Relaxed structures: ScZrFeGe2

In ScZrFeGe2, every Zr atom was replaced by Hf or Ta. Each began in the structure of ScZrFeGe2, and the atoms and the lattice relaxed within its symmetry.

ScZrFeGe2 (C2/m), relaxed in PBEsol (our DFT code):
{"group": "C2/m", "cell": {"a": 9.951, "b": 3.937, "c": 9.56, "beta": 118.56}, "sites": [["Fe", "4i", 0.2217, 0.5, 0.8718], ["Ge", "4i", 0.0165, 0.5, 0.3724], ["Ge", "4i", 0.1485, 0.5, 0.0718], ["Sc", "4i", 0.0001, 0, 0.829], ["Zr", "4i", 0.1847, 0, 0.6034]]}

ScZrFeGe2 (C2/m), relaxed in GAM (VASP):
{"group": "C2/m", "cell": {"a": 10.031, "b": 3.948, "c": 9.54, "beta": 117.55}, "sites": [["Fe", "4i", 0.2226, 0.5, 0.8706], ["Ge", "4i", 0.0157, 0.5, 0.3727], ["Ge", "4i", 0.1445, 0.5, 0.0709], ["Sc", "4i", 0.0019, 0, 0.8305], ["Zr", "4i", 0.1859, 0, 0.6044]]}

ScZrFeGe2 (C2/m), relaxed in r2SCAN+rVV10 (our DFT code):
{"group": "C2/m", "cell": {"a": 9.988, "b": 3.96, "c": 9.618, "beta": 118.76}, "sites": [["Fe", "4i", 0.2228, 0.5, 0.8734], ["Ge", "4i", 0.0154, 0.5, 0.3716], ["Ge", "4i", 0.1495, 0.5, 0.0722], ["Sc", "4i", 0.0008, 0, 0.8293], ["Zr", "4i", 0.1849, 0, 0.6023]]}

ScZrFeGe2 (C2/m), relaxed in HSE03 (our DFT code):
{"group": "C2/m", "cell": {"a": 9.942, "b": 3.994, "c": 9.641, "beta": 118.92}, "sites": [["Fe", "4i", 0.2246, 0.5, 0.8759], ["Ge", "4i", 0.0143, 0.5, 0.3707], ["Ge", "4i", 0.1522, 0.5, 0.0752], ["Sc", "4i", 0.005, 0, 0.832], ["Zr", "4i", 0.1834, 0, 0.5994]]}

ScZrFeGe2 (C2/m), relaxed in HSE06 (our DFT code):
{"group": "C2/m", "cell": {"a": 9.931, "b": 3.993, "c": 9.636, "beta": 118.95}, "sites": [["Fe", "4i", 0.2247, 0.5, 0.876], ["Ge", "4i", 0.0143, 0.5, 0.3707], ["Ge", "4i", 0.1525, 0.5, 0.0753], ["Sc", "4i", 0.0052, 0, 0.832], ["Zr", "4i", 0.1832, 0, 0.5993]]}

ScHfFeGe2 (C2/m), relaxed in PBEsol (our DFT code):
{"group": "C2/m", "cell": {"a": 9.886, "b": 3.927, "c": 9.5, "beta": 118.47}, "sites": [["Fe", "4i", 0.2212, 0.5, 0.8695], ["Ge", "4i", 0.0189, 0.5, 0.3733], ["Ge", "4i", 0.1484, 0.5, 0.0715], ["Hf", "4i", 0.184, 0, 0.6038], ["Sc", "4i", 0.0014, 0, 0.1719]]}

ScHfFeGe2 (C2/m), relaxed in GAM (VASP):
{"group": "C2/m", "cell": {"a": 9.954, "b": 3.937, "c": 9.464, "beta": 117.46}, "sites": [["Fe", "4i", 0.2222, 0.5, 0.8683], ["Ge", "4i", 0.0171, 0.5, 0.3735], ["Ge", "4i", 0.1446, 0.5, 0.0707], ["Hf", "4i", 0.1854, 0, 0.6044], ["Sc", "4i", 0.0004, 0, 0.8291]]}

ScHfFeGe2 (C2/m), relaxed in r2SCAN+rVV10 (our DFT code):
{"group": "C2/m", "cell": {"a": 9.911, "b": 3.946, "c": 9.548, "beta": 118.71}, "sites": [["Fe", "4i", 0.2222, 0.5, 0.8713], ["Ge", "4i", 0.0177, 0.5, 0.3728], ["Ge", "4i", 0.1495, 0.5, 0.0724], ["Hf", "4i", 0.1843, 0, 0.6024], ["Sc", "4i", 0.0012, 0, 0.1719]]}

ScHfFeGe2 (C2/m), relaxed in HSE06 (our DFT code):
{"group": "C2/m", "cell": {"a": 9.878, "b": 3.984, "c": 9.59, "beta": 119.0}, "sites": [["Fe", "4i", 0.2246, 0.5, 0.8751], ["Ge", "4i", 0.0156, 0.5, 0.3708], ["Ge", "4i", 0.1523, 0.5, 0.0752], ["Hf", "4i", 0.1832, 0, 0.5991], ["Sc", "4i", 0.0026, 0, 0.8308]]}

ScTaFeGe2 (C2/m), relaxed in PBEsol (our DFT code):
{"group": "C2/m", "cell": {"a": 9.567, "b": 3.954, "c": 9.232, "beta": 118.12}, "sites": [["Fe", "4i", 0.2217, 0.5, 0.8676], ["Ge", "4i", 0.0232, 0.5, 0.3737], ["Ge", "4i", 0.1509, 0.5, 0.0786], ["Sc", "4i", 0.0004, 0, 0.1727], ["Ta", "4i", 0.1778, 0, 0.5934]]}

ScTaFeGe2 (C2/m), relaxed in GAM (VASP):
{"group": "C2/m", "cell": {"a": 9.633, "b": 3.942, "c": 9.185, "beta": 117.11}, "sites": [["Fe", "4i", 0.2221, 0.5, 0.8655], ["Ge", "4i", 0.0212, 0.5, 0.3739], ["Ge", "4i", 0.1467, 0.5, 0.0765], ["Sc", "4i", 0.0001, 0, 0.8269], ["Ta", "4i", 0.1805, 0, 0.5962]]}

ScTaFeGe2 (C2/m), relaxed in r2SCAN+rVV10 (our DFT code):
{"group": "C2/m", "cell": {"a": 9.577, "b": 3.975, "c": 9.261, "beta": 118.26}, "sites": [["Fe", "4i", 0.223, 0.5, 0.869], ["Ge", "4i", 0.0218, 0.5, 0.373], ["Ge", "4i", 0.1516, 0.5, 0.0791], ["Sc", "4i", 0.0002, 0, 0.1724], ["Ta", "4i", 0.1778, 0, 0.5919]]}

ScTaFeGe2 (C2/m), relaxed in HSE03 (our DFT code):
{"group": "C2/m", "cell": {"a": 9.557, "b": 4.007, "c": 9.266, "beta": 118.26}, "sites": [["Fe", "4i", 0.2251, 0.5, 0.8709], ["Ge", "4i", 0.0205, 0.5, 0.3711], ["Ge", "4i", 0.1528, 0.5, 0.0809], ["Sc", "4i", 0.0014, 0, 0.8294], ["Ta", "4i", 0.1769, 0, 0.5897]]}

ScTaFeGe2 (C2/m), relaxed in HSE06 (our DFT code):
{"group": "C2/m", "cell": {"a": 9.55, "b": 4.003, "c": 9.253, "beta": 118.23}, "sites": [["Fe", "4i", 0.2254, 0.5, 0.8707], ["Ge", "4i", 0.0206, 0.5, 0.3709], ["Ge", "4i", 0.1527, 0.5, 0.0806], ["Sc", "4i", 0.0018, 0, 0.8298], ["Ta", "4i", 0.1768, 0, 0.5898]]}

ScTaFeGe2 (C2/m), held on the lattice of ScZrFeGe2, relaxed in r2SCAN (our DFT code):
{"group": "C2/m", "cell": {"a": 10.015, "b": 3.971, "c": 9.649, "beta": 118.8}, "sites": [["Fe", "4i", 0.2176, 0.5, 0.8673], ["Ge", "4i", 0.0247, 0.5, 0.3744], ["Ge", "4i", 0.1538, 0.5, 0.0787], ["Sc", "4i", 0.0015, 0, 0.8308], ["Ta", "4i", 0.1735, 0, 0.5948]]}

ScTaFeGe2 (C2/m), held on the lattice of ScZrFeGe2, relaxed in PBEsol (our DFT code):
{"group": "C2/m", "cell": {"a": 9.951, "b": 3.937, "c": 9.56, "beta": 118.56}, "sites": [["Fe", "4i", 0.2164, 0.5, 0.8651], ["Ge", "4i", 0.0256, 0.5, 0.3755], ["Ge", "4i", 0.1522, 0.5, 0.0773], ["Sc", "4i", 0.0007, 0, 0.8296], ["Ta", "4i", 0.1756, 0, 0.5971]]}

ScTaFeGe2 (C2/m), held on the lattice of ScZrFeGe2, relaxed in GAM (VASP):
{"group": "C2/m", "cell": {"a": 10.03, "b": 3.948, "c": 9.543, "beta": 117.57}, "sites": [["Fe", "4i", 0.2187, 0.5, 0.8643], ["Ge", "4i", 0.0212, 0.5, 0.3759], ["Ge", "4i", 0.1471, 0.5, 0.0745], ["Sc", "4i", 0.0002, 0, 0.1723], ["Ta", "4i", 0.1815, 0, 0.5998]]}

ScTaFeGe2 (C2/m), held on the lattice of ScZrFeGe2, relaxed in r2SCAN+rVV10 (our DFT code):
{"group": "C2/m", "cell": {"a": 9.986, "b": 3.96, "c": 9.618, "beta": 118.76}, "sites": [["Fe", "4i", 0.2178, 0.5, 0.8672], ["Ge", "4i", 0.0244, 0.5, 0.3744], ["Ge", "4i", 0.1533, 0.5, 0.0784], ["Sc", "4i", 0.0011, 0, 0.8304], ["Ta", "4i", 0.1746, 0, 0.595]]}

ScTaFeGe2 (C2/m), held on the lattice of ScZrFeGe2, relaxed in HSE06 (our DFT code):
{"group": "C2/m", "cell": {"a": 9.93, "b": 3.993, "c": 9.636, "beta": 118.94}, "sites": [["Fe", "4i", 0.2208, 0.5, 0.8707], ["Ge", "4i", 0.0225, 0.5, 0.3716], ["Ge", "4i", 0.1545, 0.5, 0.0808], ["Sc", "4i", 0.0032, 0, 0.8328], ["Ta", "4i", 0.1733, 0, 0.5916]]}
